Trigonal Au2Ge2Se5 from first principles

Au2Ge2Se5 was modelled from Au2Ge2Te5 (P-3m1; itself made from Ge2Sb2Te5 by substitution) by replacing Te by Se.

We optimised the atoms and lattice with plane-wave PBE in VASP, keeping the symmetry. For comparison we relaxed it with the machine-learned potential PET-OMat-S.

Computing times, on virtual CPUs of a shared server
Method | k-points | One run
PBE (VASP) | 10×10×3 | not given
r2SCAN (GPAW) | 10×10×3 | 8 min on 8 CPUs
PET-OMat-S | n/a | under 1 s on 1 CPU
One run is the wall time to compute the 9-atom cell from scratch, at fixed geometry with those k-points, plus any analysis of its bands, orbitals and charges, which differs between methods.

A machine-learned potential finds that this structure, once disturbed, distorts and gains at least 45 meV per atom. The density of states is a broadened average over interpolated bands, and can be 20% or more from the value at the Fermi level itself.

Property | PBE | PET-OMat-S
Formation energy (eV/atom) | −0.049 | −0.054
Volume per atom (Å³) | 21.57 | 21.56
Density of states at E_F (states/eV per atom) | 0.47 | n/a

It has no band gap in PBE.

At 0 K, PET-OMat-S finds it unstable, with imaginary vibration at the zone centre (down to 71i cm⁻¹).

The crystal is trigonal (P-3m1). Its primitive cell in fractional coordinates:
a, b, c = 3.957, 3.957, 14.316 Å; α, β, γ = 90°, 90°, 120°
Ge 0.3333 0.6667 0.8846
Ge 0.6667 0.3333 0.1154
Se 0 0 0
Se 0.6667 0.3333 0.774
Se 0.3333 0.6667 0.226
Se 0.3333 0.6667 0.5649
Se 0.6667 0.3333 0.4351
Au 0 0 0.6623
Au 0 0 0.3377